Relaxed structures from a DFT study of interstitial Zn in Ga2O3 (C2/m)

They can include metastable forms and reference structures, such as a clean host or a free molecule. Learned potentials proposed many of the starting structures, and made any amorphous part.

A periodic cell (Ga32O48Zn, charge +2), relaxed in r2SCAN:
81
Lattice="7.5168 1.5199 -5.6385 -6.1282 7.5993 -0.0024 4.7396 7.5993 5.6432" pbc="T T T"
O 3.404 6.098 -5.287
Ga 5.218 2.965 -4.608
Ga 5.214 6.147 -4.6
O 7.092 2.888 -4.292
O 1.074 7.546 -4.283
Ga 2.083 6.047 -3.954
Ga 2.086 9.056 -4.003
O 4.863 1.457 -3.451
O 4.997 4.553 -3.477
O 4.889 7.67 -3.439
O 2.26 12.127 -2.349
O 2.578 3.053 -2.155
O 2.596 6.051 -2.192
O 8.718 7.542 -2.241
O 2.541 9.117 -2.231
Ga 5.435 4.552 -1.71
Ga -0.73 6.056 -1.701
Ga 5.408 7.597 -1.687
Ga -0.711 9.058 -1.72
Ga 5.586 10.622 -1.584
O 0.27 4.543 -1.39
O 6.382 6.081 -1.374
O 0.299 7.558 -1.402
O 6.481 9.068 -1.394
O 0.221 10.597 -1.32
O 6.519 12.171 -1.339
Ga 8.271 6.091 -1.051
Ga 2.212 7.579 -1.067
Ga 8.37 9.067 -1.059
Ga 2.177 1.539 -1.024
Ga 2.174 4.56 -1.016
Ga 2.139 10.585 -1.048
O 4.106 10.653 -0.452
O -2.039 6.142 -0.357
O 4.106 7.582 -0.362
O 10.209 9.059 -0.365
O 4.107 13.629 -0.447
O 4.122 4.532 -0.346
O -2.014 9.148 -0.347
O 8.161 7.564 0.332
O 2.078 9.081 0.311
O 2.071 12.159 0.259
O 1.885 3.052 0.428
O 2.063 6.038 0.37
O -4.071 7.669 0.374
O 8.145 10.628 0.355
Ga -1.73 10.641 0.829
Ga 3.972 6.093 1.028
Ga -2.172 7.622 1.036
Ga 3.951 9.099 0.997
Ga 3.954 12.142 0.967
Ga 3.909 15.159 1.02
O -0.422 4.683 1.335
Ga 0.223 3.023 1.37
O 5.878 6.071 1.403
O -0.264 7.65 1.386
O 5.838 9.133 1.359
O -0.028 10.658 1.446
O 5.832 12.132 1.377
Ga 0.697 6.106 1.638
Ga 6.845 7.621 1.668
Ga 0.863 9.08 1.709
Ga 6.844 10.632 1.709
Ga 0.88 12.237 1.695
O 3.514 10.627 2.122
O 3.754 4.496 2.224
O 3.57 7.587 2.187
O -2.385 9.23 2.218
O 3.528 13.632 2.158
Zn -3.653 10.678 2.407
O 1.197 15.251 3.44
O 1.272 9.093 3.483
O 1.274 12.195 3.478
Ga 3.988 10.648 3.89
Ga 4.022 7.63 3.966
Ga -1.929 12.207 4.062
O 5.009 9.156 4.263
O -1.035 13.757 4.28
Ga 0.886 10.646 4.603
Ga 0.856 13.736 4.591
O 2.749 10.641 5.307

A periodic cell (Ga32O48Zn, charge +2), relaxed in r2SCAN:
81
Lattice="7.5168 1.5199 -5.6385 -6.1282 7.5993 -0.0024 4.7396 7.5993 5.6432" pbc="T T T"
O 3.417 6.089 -5.304
Ga 5.354 6.032 -4.744
Ga 5.323 3.07 -4.58
O 7.222 3.075 -4.261
O 1.057 7.604 -4.287
Ga 2.022 6.062 -4.074
Ga 8.235 4.581 -3.956
Ga 2.037 9.131 -4.035
O 4.938 1.541 -3.469
O 4.999 4.629 -3.454
O 5.115 7.597 -3.543
Ga 6.591 7.613 -2.386
O 2.533 6.146 -2.276
O 2.574 3.019 -2.221
O 8.551 7.597 -2.179
O 2.534 9.022 -2.222
O 2.591 12.129 -2.19
Zn 3.976 7.532 -2.124
Ga 5.474 4.6 -1.677
Ga -0.75 6.029 -1.726
Ga -0.77 9.172 -1.707
Ga 5.411 10.588 -1.67
O 0.29 4.543 -1.384
O 0.3 10.64 -1.408
O 6.386 12.139 -1.401
O 6.475 6.102 -1.343
O 0.138 7.602 -1.348
O 6.475 9.119 -1.346
Ga 2.162 1.502 -1.065
Ga 2.221 4.529 -1.118
Ga 2.193 10.623 -1.042
Ga 8.367 5.99 -0.933
Ga 1.916 7.643 -0.865
Ga 8.363 9.213 -0.918
O 4.106 4.565 -0.402
O -2.044 6.062 -0.389
O -2.058 9.133 -0.369
O 4.062 10.585 -0.372
O 4.094 13.664 -0.373
O 3.979 7.614 -0.262
O 10.22 9.123 -0.349
O 2.056 6.029 0.198
O 2.016 3.036 0.336
O -4.103 7.573 0.344
O 8.174 7.599 0.364
O 1.917 9.134 0.375
O 8.166 10.685 0.39
O 2.026 12.114 0.369
Ga -2.177 7.638 0.894
Ga 4.002 6.087 0.958
Ga 3.892 9.07 1.037
Ga -2.248 10.641 1.041
Ga 3.919 12.109 1.036
Ga 3.91 15.196 1.036
O 5.845 6.053 1.392
O 5.8 9.094 1.396
O -0.349 10.635 1.389
O 5.807 12.124 1.369
O -0.247 4.654 1.505
O -0.246 7.48 1.501
Ga 1.015 6.052 1.619
Ga 6.819 7.589 1.645
Ga 0.631 9.118 1.74
Ga 6.798 10.606 1.663
Ga 0.695 12.127 1.68
O 3.451 4.596 2.152
O 3.424 7.526 2.201
O -2.539 9.056 2.175
O 3.54 10.596 2.181
O 3.552 13.651 2.157
O 1.187 12.147 3.438
O 1.181 15.193 3.425
O 1.191 9.14 3.475
Ga 4.005 7.566 3.943
Ga 4.043 10.606 3.94
Ga -2.122 12.136 3.915
O 5.013 9.079 4.245
O -1.121 13.65 4.234
Ga 0.777 10.657 4.592
Ga 0.777 13.675 4.554
O 2.723 10.638 5.27

A periodic cell (Ga64O96Zn, charge +2), relaxed in r2SCAN:
161
Lattice="0 -12.1589 0 10.8679 0 5.6456 -2.7772 -6.0795 11.2817" pbc="T T T"
Ga 0.242 -9.12 1.415
O -0.294 -4.543 1.377
O -0.293 -1.532 1.375
Ga 0.709 -12.191 1.659
Ga 0.706 -6.046 1.659
Ga 0.717 -3.037 1.657
O 3.733 -10.556 2.225
O 3.748 -7.648 2.233
O 3.566 -4.566 2.189
O 3.565 -1.494 2.189
Zn 2.503 -9.084 2.424
O 0.898 -9.119 3.319
O 1.185 -12.134 3.427
O 1.187 -6.103 3.426
O 1.203 -3.037 3.428
Ga 4.028 -4.532 3.963
Ga 4.028 -1.529 3.963
Ga 4.166 -10.661 4.07
Ga 4.172 -7.555 4.081
O 5.037 -3.03 4.249
O 5.074 -12.203 4.264
O 5.106 -9.11 4.296
O 5.079 -6.013 4.27
Ga 0.818 -13.68 4.584
Ga 6.972 -12.198 4.597
Ga 0.745 -10.669 4.616
Ga 7.001 -9.112 4.614
Ga 0.74 -7.564 4.62
Ga 6.976 -6.026 4.596
Ga 0.82 -4.553 4.582
Ga 6.954 -3.033 4.583
O 2.692 -10.595 5.214
O 2.693 -7.63 5.217
O 2.7 -13.66 5.271
O 8.82 -12.189 5.295
O 8.858 -9.114 5.313
O 8.821 -6.038 5.295
O 2.7 -4.564 5.271
O 8.842 -3.034 5.287
O 0.631 -9.113 5.945
O 0.645 -12.146 5.987
O 6.745 -10.64 5.999
O 6.746 -7.588 6.001
O 0.644 -6.08 5.987
O 6.771 -4.534 5.984
O 0.65 -3.034 5.989
O 6.77 -1.534 5.984
Ga 2.528 -12.156 6.666
Ga 8.56 -10.695 6.701
Ga 2.527 -9.112 6.654
Ga 8.562 -7.537 6.702
Ga 2.528 -6.068 6.667
Ga 8.66 -4.534 6.687
Ga 2.533 -3.033 6.66
Ga 8.66 -1.538 6.688
O -1.662 -13.676 7.034
O 4.43 -12.151 6.994
O 10.452 -10.768 6.992
O -1.676 -10.636 7.026
O 4.428 -9.113 7.001
O -1.675 -7.584 7.023
O 10.453 -7.47 6.99
O 4.43 -6.076 6.994
O -1.662 -4.541 7.035
O 4.427 -3.034 7.016
Ga -0.656 -15.187 7.329
Ga 5.438 -13.674 7.288
Ga -0.677 -12.151 7.32
Ga 5.418 -10.632 7.321
Ga -0.69 -9.109 7.294
Ga 5.419 -7.594 7.322
Ga -0.679 -6.067 7.319
Ga 5.439 -4.553 7.287
O 2.153 -13.675 7.821
O 2.163 -10.632 7.808
O 8.35 -9.117 7.834
O 2.162 -7.594 7.809
O 2.152 -4.551 7.82
O 8.23 -12.202 7.856
O 8.231 -6.031 7.856
O 8.298 -3.037 7.852
O -0.219 -15.192 9.129
O 5.884 -13.676 9.067
O -0.198 -12.17 9.097
O 5.926 -10.627 9.079
O -0.185 -9.113 9.063
O 5.927 -7.603 9.08
O -0.199 -6.057 9.096
O 5.885 -4.555 9.067
Ga 2.687 -13.659 9.562
Ga 8.756 -12.175 9.609
Ga 2.644 -10.629 9.585
Ga 8.744 -9.118 9.628
Ga 2.642 -7.603 9.586
Ga 8.754 -6.058 9.61
Ga 2.688 -4.573 9.56
Ga 8.803 -3.037 9.614
O 9.79 -13.67 9.9
O 3.648 -12.139 9.893
O 9.732 -10.648 9.909
O 3.642 -9.115 9.883
O 9.731 -7.585 9.905
O 3.648 -6.093 9.892
O 9.791 -4.563 9.9
O 3.624 -15.196 9.952
Ga 5.572 -15.195 10.228
Ga 5.568 -12.15 10.231
Ga -0.56 -10.631 10.22
Ga 5.55 -9.115 10.248
Ga -0.56 -7.598 10.22
Ga 5.567 -6.08 10.231
Ga -0.61 -16.713 10.255
Ga -0.609 -13.673 10.257
O 1.353 -16.693 10.918
O 7.467 -15.193 10.915
O 1.353 -13.697 10.922
O 7.452 -12.151 10.935
O 1.323 -10.648 10.917
O 7.435 -9.113 10.945
O 1.322 -7.579 10.917
O 7.451 -6.077 10.936
O 5.429 -13.656 11.608
O 5.386 -10.631 11.632
O -0.725 -9.114 11.625
O 5.386 -7.593 11.632
O 5.429 -4.571 11.609
O -0.886 -15.19 11.717
O -0.708 -12.205 11.664
O -0.708 -6.022 11.663
Ga 1.596 -15.196 12.083
Ga 7.312 -13.668 12.303
Ga 1.189 -12.131 12.306
Ga 7.275 -10.632 12.337
Ga 1.147 -9.109 12.315
Ga 7.275 -7.591 12.338
Ga 1.185 -6.088 12.305
Ga 7.312 -4.554 12.305
O 3.043 -9.11 12.64
O 3.291 -15.192 12.722
O 3.085 -12.171 12.667
O 3.081 -6.048 12.667
Ga 4.052 -10.619 12.935
Ga 4.05 -7.599 12.935
Ga 4.203 -16.769 12.988
Ga 4.202 -13.613 12.986
O 6.888 -15.191 13.453
O 6.913 -12.161 13.486
O 6.934 -9.111 13.497
O 6.915 -6.061 13.487
O 4.548 -10.614 14.699
O 4.546 -7.608 14.699
O 4.586 -16.735 14.767
O 4.586 -13.648 14.766
Ga 7.355 -15.19 15.215
Ga 7.377 -12.146 15.264
Ga 7.408 -9.111 15.27
Ga 7.377 -6.076 15.266
O 8.36 -16.702 15.566
O 8.361 -13.68 15.562
O 8.403 -10.641 15.561
O 8.403 -7.583 15.56

A periodic cell (Ga32O48Zn, charge +2), relaxed in r2SCAN:
81
Lattice="7.5168 1.5199 -5.6385 -6.1282 7.5993 -0.0024 4.7396 7.5993 5.6432" pbc="T T T"
O 3.385 6.08 -5.256
Ga 5.328 3.081 -4.581
Ga 5.284 6.094 -4.561
O 7.327 3.045 -4.333
O 1.053 7.603 -4.178
Ga 2.071 6.079 -3.935
Ga 2.112 9.056 -3.871
Ga 8.2 4.657 -3.85
O 5.004 4.547 -3.405
O 4.906 7.606 -3.417
O 4.963 1.542 -3.186
O 2.505 3.058 -2.316
O 2.608 6.012 -2.187
O 8.729 7.646 -2.153
Ga 3.409 1.507 -2.088
O 2.512 9.115 -2.119
O 2.652 12.21 -2.146
Ga 5.422 7.622 -1.662
Ga 5.392 10.645 -1.7
Ga 5.42 4.614 -1.62
Ga -0.711 6.032 -1.63
Ga 5.412 13.672 -1.627
O 0.25 4.482 -1.392
O 6.434 6.12 -1.351
Ga -0.213 9.12 -1.436
O 6.408 9.144 -1.382
O 0.425 10.774 -1.391
O 6.402 12.144 -1.359
O 0.407 7.462 -1.331
Ga 2.153 4.527 -1.022
Ga 8.336 6.124 -1.005
Ga 2.288 7.52 -1.001
Ga 8.286 9.139 -0.978
Ga 2.285 10.702 -0.98
Zn 1.326 1.527 -0.365
O 4.068 4.488 -0.356
O -1.854 9.105 -0.436
O -2.064 6.103 -0.35
O 4.104 7.576 -0.335
O 4.106 10.645 -0.344
O 4.081 13.721 -0.309
O 10.187 9.122 -0.205
O 2.014 3.126 0.433
O 2.022 6.021 0.363
O -4.105 7.505 0.413
O 8.134 7.641 0.41
O 1.985 9.114 0.356
O 8.14 10.632 0.415
O 2.018 12.219 0.376
Ga -2.188 7.572 1.046
Ga 3.867 6.022 1.065
Ga 3.851 9.104 1.06
Ga -2.201 10.644 1.064
Ga 3.868 12.207 1.061
Ga 3.906 15.184 1.092
O 5.748 9.105 1.341
O -0.322 4.613 1.422
O 5.758 6.001 1.371
O -0.292 7.616 1.402
O -0.291 10.609 1.379
O 5.752 12.211 1.384
Ga 6.671 10.669 1.547
Ga 6.674 7.541 1.553
Ga 0.718 6.113 1.706
Ga 0.729 9.116 1.746
Ga 0.696 12.128 1.695
O 3.42 10.674 2.139
O 3.546 4.529 2.241
O 3.422 7.547 2.159
O -2.596 9.102 2.153
O 3.521 13.708 2.256
O 1.128 15.146 3.326
O 1.221 9.128 3.51
O 1.15 12.165 3.474
Ga 3.823 7.525 3.94
Ga 3.839 10.667 3.907
O 4.746 9.094 4.009
O -1.15 13.713 4.278
Ga 0.772 10.652 4.649
Ga 0.761 13.672 4.624
O 2.657 10.669 5.341

A periodic cell (Ga64O96Zn, charge +2), relaxed in r2SCAN:
161
Lattice="0 -12.1589 0 10.8679 0 5.6456 -2.7772 -6.0795 11.2817" pbc="T T T"
O -0.157 -10.64 1.268
O -0.302 -7.564 1.401
O -0.293 -4.561 1.4
O -0.304 -1.556 1.407
Ga 0.721 -6.061 1.691
Ga 0.72 -3.06 1.692
Ga 0.695 -12.237 1.777
Ga 0.689 -9.041 1.781
O 3.569 -10.641 2.147
O 3.578 -7.593 2.222
O 3.554 -4.561 2.247
O 3.573 -1.528 2.219
O 1.213 -12.157 3.503
O 1.214 -9.123 3.504
O 1.209 -6.082 3.466
O 1.208 -3.04 3.467
Ga 4.004 -10.645 3.953
Ga 4.044 -7.6 3.997
Ga 4.04 -4.562 4.022
Ga 4.044 -1.527 3.992
O 5.021 -12.15 4.25
O 5.018 -9.137 4.248
O 5.031 -6.081 4.305
O 5.037 -3.043 4.291
Ga 0.828 -13.687 4.632
Ga 6.915 -12.162 4.623
Ga 6.912 -9.125 4.622
Ga 0.83 -7.596 4.633
Ga 6.953 -6.084 4.588
Ga 0.832 -4.561 4.604
Ga 6.956 -3.041 4.588
Ga 0.815 -10.641 4.663
O 2.711 -13.687 5.309
O 8.814 -12.175 5.316
O 2.706 -10.642 5.302
O 8.809 -9.109 5.312
O 2.711 -7.594 5.314
O 8.838 -6.088 5.293
O 8.84 -3.042 5.294
O 2.71 -4.558 5.383
O 0.651 -12.175 6.031
O 6.772 -10.641 6.008
O 0.65 -9.11 6.032
O 6.762 -7.599 5.999
O 0.658 -6.056 6.026
O 6.787 -4.564 5.985
O 0.657 -3.067 6.028
O 6.763 -1.527 5.999
Ga 2.541 -12.155 6.706
Ga 8.684 -10.641 6.677
Ga 2.54 -9.127 6.708
Ga 8.652 -7.594 6.693
Ga 2.555 -6.113 6.695
Ga 8.673 -4.562 6.677
Ga 2.558 -3.004 6.691
Ga 8.651 -1.527 6.696
O 4.439 -12.165 7.022
O -1.681 -10.643 7.034
O 4.438 -9.118 7.021
O 4.433 -6.067 7.07
O 4.441 -3.059 7.054
Ga -0.81 -15.157 7.169
Ga -0.807 -6.132 7.168
Ga 5.437 -13.681 7.314
Ga -0.679 -12.147 7.339
Ga 5.432 -10.642 7.306
Ga -0.678 -9.14 7.342
Ga 5.437 -7.6 7.312
Ga 5.481 -4.566 7.295
O 8.385 -9.135 7.849
O 8.287 -6.072 7.843
O 8.287 -3.051 7.842
O 2.177 -13.688 7.863
O 8.377 -12.145 7.852
O 2.154 -10.642 7.862
O 2.173 -7.593 7.864
O 2.174 -4.562 8.072
O -0.248 -15.157 8.954
O -0.245 -6.138 8.952
O 5.995 -13.639 9.059
O -0.214 -12.176 9.11
O 5.935 -10.642 9.067
O -0.216 -9.113 9.112
O 5.996 -7.647 9.057
O 5.868 -4.564 9.089
Ga 0.633 -4.567 9.183
Ga 2.648 -13.643 9.632
Ga 8.788 -12.163 9.641
Ga 2.64 -10.642 9.633
Ga 8.791 -9.123 9.64
Ga 2.648 -7.639 9.631
Ga 8.807 -6.08 9.594
Ga 8.804 -3.042 9.594
Ga 3.141 -4.563 9.801
O 3.777 -15.071 9.909
O 9.796 -13.685 9.927
O 3.654 -12.144 9.906
O 9.804 -10.643 9.901
O 3.654 -9.139 9.903
O 9.797 -7.598 9.926
O 3.775 -6.213 9.923
O 9.799 -4.56 9.911
Ga 5.666 -15.143 10.228
Ga 5.565 -12.141 10.227
Ga 5.564 -9.144 10.229
Ga 5.666 -6.145 10.222
Ga -0.602 -13.676 10.271
Ga -0.566 -10.645 10.265
Ga -0.603 -7.613 10.271
O 1.508 -16.724 10.833
Zn -1.404 -16.714 10.928
O 7.483 -15.197 10.918
O 1.306 -13.719 10.919
O 7.451 -12.141 10.935
O 7.453 -9.146 10.933
O 1.306 -7.568 10.919
O 7.483 -6.089 10.916
O 1.316 -10.642 10.954
O 5.396 -13.644 11.618
O 5.388 -10.642 11.636
O 5.399 -7.643 11.618
O 5.365 -4.562 11.6
O -0.74 -15.094 11.718
O -0.734 -12.162 11.657
O -0.735 -9.123 11.658
O -0.741 -6.184 11.711
Ga 1.178 -15.169 12.341
Ga 7.244 -13.631 12.315
Ga 7.27 -10.644 12.345
Ga 7.246 -7.658 12.314
Ga 1.177 -6.111 12.335
Ga 7.229 -4.567 12.311
Ga 1.15 -12.15 12.36
Ga 1.15 -9.131 12.359
O 3.083 -15.209 12.638
O 9.136 -13.621 12.649
O 9.137 -7.666 12.647
O 3.081 -6.072 12.646
O 9.136 -4.566 12.616
O 3.055 -12.167 12.662
O 3.057 -9.111 12.66
Ga 4.073 -13.679 12.943
Ga 4.051 -10.639 12.941
Ga 4.077 -7.598 12.944
Ga 4.092 -16.719 12.981
O 6.822 -15.167 13.406
O 6.824 -6.124 13.407
O 6.896 -12.148 13.509
O 6.898 -9.141 13.509
O 4.561 -16.722 14.747
O 4.528 -13.697 14.726
O 4.518 -10.642 14.717
O 4.536 -7.587 14.725
Ga 7.235 -15.155 15.18
Ga 7.235 -6.143 15.182
O 8.156 -16.727 15.288
Ga 7.402 -12.166 15.273
Ga 7.403 -9.132 15.273
O 8.368 -13.724 15.531
O 8.366 -7.573 15.534
O 8.4 -10.649 15.575

A periodic cell (Ga32O48Zn, charge +2), relaxed in r2SCAN:
81
Lattice="7.5168 1.5199 -5.6385 -6.1282 7.5993 -0.0024 4.7396 7.5993 5.6432" pbc="T T T"
O 3.453 6.053 -5.313
Ga 5.354 3.042 -4.649
Ga 5.37 6.049 -4.598
O 7.232 3.032 -4.232
O 1.103 7.596 -4.239
Ga 8.221 4.568 -3.985
Ga 2.104 6.061 -4.03
Ga 2.108 9.113 -4.019
O 4.856 1.491 -3.607
O 4.973 7.558 -3.462
O 5.004 4.529 -3.45
O 2.588 6.064 -2.259
O 2.775 9.17 -2.299
O 2.598 3.002 -2.223
O 8.693 7.601 -2.2
O 2.666 12.1 -2.227
Ga -0.898 9.081 -1.898
Ga 5.457 4.523 -1.685
Ga -0.638 6.082 -1.684
Ga 5.54 7.558 -1.713
Ga 5.097 10.567 -1.595
O 6.431 9.208 -1.534
O 6.4 11.99 -1.544
O 0.334 4.55 -1.409
O 6.491 6.016 -1.42
O 0.298 7.683 -1.405
O 0.26 10.516 -1.388
Ga 2.4 7.595 -1.152
Ga 2.175 1.485 -1.083
Ga 2.224 4.554 -1.092
Ga 8.378 6.045 -1.066
Ga 2.219 10.617 -1.071
Ga 8.413 9.085 -0.975
O 4.112 4.534 -0.395
O -2.008 6.041 -0.403
O 4.229 7.548 -0.4
O -2.01 9.081 -0.39
O 10.283 9.092 -0.372
O 4.13 13.633 -0.382
O 4.039 10.651 -0.219
Zn 0.339 9.034 0.243
O 2.189 9.047 0.17
O 2.036 2.988 0.331
O 2.081 6.087 0.289
O -4.085 7.577 0.305
O 8.168 7.559 0.308
O 2.026 12.118 0.323
O 8.182 10.634 0.355
Ga 3.984 6.066 0.997
Ga -2.256 7.477 0.951
Ga -2.258 10.683 0.952
Ga 3.964 15.149 0.962
Ga 3.892 9.083 1.111
Ga 3.922 12.147 1.097
O 5.843 9.08 1.324
O 5.854 12.139 1.315
O -0.23 4.596 1.364
O 5.873 6 1.375
O -0.323 7.602 1.398
O -0.327 10.542 1.362
Ga 0.814 6.117 1.65
Ga 6.84 7.55 1.633
Ga 6.829 10.605 1.646
Ga 0.737 12.062 1.653
O 3.556 4.538 2.163
O 3.589 7.536 2.182
O -2.356 9.077 2.177
O 3.568 10.624 2.232
O 3.583 13.686 2.193
Ga -0.386 9.091 2.647
O 1.152 12.077 3.429
O 1.208 15.171 3.406
O 1.209 9.095 3.501
Ga 4.073 7.536 3.944
Ga -2.062 12.093 3.925
Ga 4.069 10.621 3.981
O 5.037 9.078 4.249
O -1.075 13.607 4.267
Ga 0.835 13.627 4.531
Ga 0.88 10.621 4.666
O 2.763 10.63 5.304

A periodic cell (Ga32O48Zn, charge +2), relaxed in HSE06:
81
Lattice="7.5168 1.5199 -5.6385 -6.1282 7.5993 -0.0024 4.7396 7.5993 5.6432" pbc="T T T"
O 3.385 6.077 -5.25
Ga 5.322 3.083 -4.598
Ga 5.286 6.089 -4.563
O 7.324 3.042 -4.324
O 1.051 7.6 -4.18
Ga 8.185 4.652 -3.852
Ga 2.064 6.078 -3.937
Ga 2.097 9.054 -3.867
O 5.026 4.539 -3.41
O 4.933 7.6 -3.418
O 4.963 1.537 -3.188
O 2.502 3.051 -2.322
O 2.585 6.012 -2.186
O 8.699 7.643 -2.158
Ga 3.414 1.508 -2.106
O 2.495 9.111 -2.118
O 2.618 12.209 -2.147
Ga 5.424 7.614 -1.658
Ga 5.395 10.644 -1.701
Ga 5.424 4.598 -1.622
Ga -0.705 6.043 -1.632
Ga 5.417 13.674 -1.627
O 0.251 4.497 -1.386
O 6.422 6.11 -1.351
Ga -0.225 9.115 -1.448
O 6.397 9.141 -1.379
O 0.42 10.759 -1.368
O 6.393 12.145 -1.36
O 0.407 7.469 -1.32
Ga 2.156 4.529 -1.017
Ga 8.325 6.121 -1.012
Ga 2.288 7.519 -1
Ga 8.278 9.139 -0.989
Ga 2.282 10.698 -0.979
O -1.86 9.104 -0.456
O 4.07 4.489 -0.361
O -2.064 6.106 -0.358
O 4.1 10.647 -0.357
Zn 1.345 1.523 -0.348
O 4.101 7.578 -0.341
O 4.076 13.72 -0.321
O 10.181 9.121 -0.213
O 2.01 3.13 0.445
O 2.031 6.026 0.375
O -4.11 7.498 0.429
O 8.129 7.639 0.405
O 1.997 9.116 0.374
O 8.136 10.631 0.41
O 2.023 12.218 0.385
Ga 3.876 6.027 1.073
Ga -2.184 7.565 1.051
Ga 3.852 9.109 1.068
Ga -2.196 10.652 1.069
Ga 3.872 12.209 1.062
Ga 3.906 15.176 1.075
O 5.75 9.109 1.345
O -0.318 4.61 1.414
O 5.766 6.007 1.367
O -0.287 7.613 1.395
O -0.285 10.614 1.381
O 5.758 12.209 1.374
Ga 6.672 7.546 1.55
Ga 6.67 10.67 1.545
Ga 0.713 6.109 1.7
Ga 0.719 9.116 1.737
Ga 0.694 12.135 1.692
O -2.569 9.104 2.147
O 3.457 10.679 2.148
O 3.569 4.533 2.242
O 3.458 7.55 2.173
O 3.542 13.712 2.251
O 1.118 15.158 3.321
O 1.191 9.128 3.504
O 1.125 12.17 3.473
Ga 3.859 10.676 3.917
Ga 3.844 7.533 3.953
O 4.743 9.102 4.06
O -1.152 13.711 4.286
Ga 0.765 10.655 4.637
Ga 0.761 13.673 4.627
O 2.65 10.669 5.328

A periodic cell (Ga32O48Zn, charge +1, net moment 1 μB), relaxed in HSE06:
81
Lattice="7.5168 1.5199 -5.6385 -6.1282 7.5993 -0.0024 4.7396 7.5993 5.6432" pbc="T T T"
O 3.41 6.098 -5.277
Ga 5.216 2.973 -4.615
Ga 5.216 6.139 -4.604
O 7.09 2.899 -4.303
O 1.086 7.56 -4.275
Ga 7.752 4.545 -4.247
Ga 2.083 6.055 -3.957
Ga 2.084 9.072 -4.001
O 4.89 1.463 -3.455
O 5.011 4.553 -3.475
O 4.914 7.661 -3.437
O 2.279 12.132 -2.338
O 2.551 3.049 -2.159
O 2.575 6.051 -2.191
O 8.696 7.545 -2.236
O 2.528 9.12 -2.228
Ga 5.44 4.558 -1.712
Ga -0.725 6.062 -1.699
Ga 5.414 7.601 -1.682
Ga -0.697 9.066 -1.726
Ga 5.573 10.623 -1.583
O 0.261 4.55 -1.395
O 6.39 6.082 -1.382
O 0.295 7.565 -1.4
O 6.474 9.073 -1.383
O 0.234 10.606 -1.338
O 6.517 12.168 -1.339
Ga 2.21 7.58 -1.071
Ga 8.365 9.07 -1.059
Ga 2.164 1.539 -1.024
Ga 2.163 4.556 -1.019
Ga 8.281 6.093 -1.04
Ga 2.151 10.589 -1.042
O 4.126 4.533 -0.355
O -2.046 6.14 -0.369
O 4.105 7.585 -0.363
O -2.006 9.145 -0.362
O 10.205 9.061 -0.37
O 4.109 10.65 -0.433
O 4.112 13.636 -0.426
O 8.165 7.567 0.34
O 2.081 9.081 0.317
O 2.068 12.162 0.273
O 1.866 3.049 0.423
O 2.065 6.035 0.367
O -4.074 7.667 0.373
O 8.147 10.625 0.367
Ga -1.739 10.64 0.805
Ga 3.973 6.098 1.033
Ga -2.172 7.612 1.03
Ga 3.957 9.102 1.012
Ga 3.958 12.144 0.981
Ga 3.921 15.161 1.026
O -0.423 4.675 1.326
O 5.884 6.071 1.393
O -0.259 7.634 1.378
O 5.847 9.126 1.366
O -0.035 10.65 1.421
O 5.842 12.139 1.38
Ga 0.701 6.092 1.638
Ga 6.846 7.618 1.67
Ga 0.85 9.07 1.702
Ga 6.837 10.634 1.703
Ga 0.863 12.23 1.694
O 3.538 10.63 2.136
O 3.763 4.507 2.222
O 3.587 7.589 2.191
O -2.374 9.212 2.213
O 3.55 13.64 2.164
Zn -3.629 10.672 2.4
O 1.177 15.25 3.444
O 1.237 9.091 3.475
O 1.239 12.193 3.472
Ga 3.998 10.646 3.904
Ga 4.025 7.621 3.97
Ga -1.942 12.2 4.064
O 5 9.144 4.257
O -1.043 13.746 4.285
Ga 0.882 10.643 4.602
Ga 0.849 13.731 4.585
O 2.731 10.641 5.285

A periodic cell (Ga32O48Zn, charge +2), relaxed in DD-RSH-CAM:
81
Lattice="7.5168 1.5199 -5.6385 -6.1282 7.5993 -0.0024 4.7396 7.5993 5.6432" pbc="T T T"
O 3.391 6.077 -5.237
Ga 5.324 3.087 -4.622
Ga 5.291 6.086 -4.568
O 7.335 3.039 -4.33
O 1.051 7.599 -4.187
Ga 8.178 4.651 -3.855
Ga 2.056 6.076 -3.939
Ga 2.088 9.05 -3.868
O 5.068 4.532 -3.418
O 4.973 7.596 -3.421
O 4.975 1.536 -3.193
O 2.494 3.046 -2.325
O 2.545 6.013 -2.183
O 8.657 7.639 -2.156
Ga 3.424 1.51 -2.12
O 2.437 9.108 -2.111
O 2.571 12.209 -2.144
Ga 5.425 7.61 -1.655
Ga 5.4 10.644 -1.699
Ga 5.429 4.59 -1.623
Ga -0.698 6.046 -1.633
Ga 5.424 13.677 -1.625
Ga -0.232 9.113 -1.462
O 0.249 4.499 -1.38
O 6.385 9.138 -1.368
O 6.385 12.147 -1.351
O 6.411 6.105 -1.344
O 0.399 7.473 -1.306
O 0.409 10.754 -1.342
Ga 2.156 4.532 -1.01
Ga 8.315 6.118 -1.008
Ga 2.275 7.517 -0.991
Ga 8.268 9.137 -0.989
Ga 2.27 10.7 -0.973
O -1.861 9.103 -0.473
O 4.063 4.49 -0.37
O -2.069 6.105 -0.369
O 4.088 7.578 -0.354
O 4.087 10.647 -0.375
Zn 1.367 1.522 -0.338
O 4.068 13.72 -0.334
O 10.172 9.118 -0.225
O 2.039 6.031 0.388
O -4.105 7.49 0.446
O 8.132 7.634 0.41
O 2.011 9.118 0.394
O 8.14 10.629 0.416
O 2.031 12.215 0.4
O 2.016 3.138 0.458
Ga -2.176 7.559 1.049
Ga 3.882 6.031 1.071
Ga 3.86 9.11 1.064
Ga -2.188 10.661 1.067
Ga 3.879 12.207 1.057
Ga 3.909 15.169 1.059
O 5.758 9.11 1.343
O -0.314 4.609 1.401
O 5.773 6.012 1.358
O -0.281 7.613 1.389
O -0.281 10.619 1.38
O 5.765 12.207 1.362
Ga 6.672 10.672 1.546
Ga 6.673 7.547 1.552
Ga 0.704 6.107 1.697
Ga 0.708 9.118 1.732
Ga 0.686 12.14 1.691
O -2.528 9.105 2.141
O 3.507 10.679 2.146
O 3.606 4.539 2.241
O 3.505 7.552 2.173
O 3.58 13.711 2.246
O 1.108 15.167 3.319
O 1.145 9.128 3.505
O 1.086 12.172 3.477
Ga 3.87 10.678 3.918
Ga 3.856 7.537 3.954
O 4.727 9.106 4.101
O -1.152 13.713 4.296
Ga 0.757 10.656 4.639
Ga 0.762 13.673 4.634
O 2.64 10.674 5.312
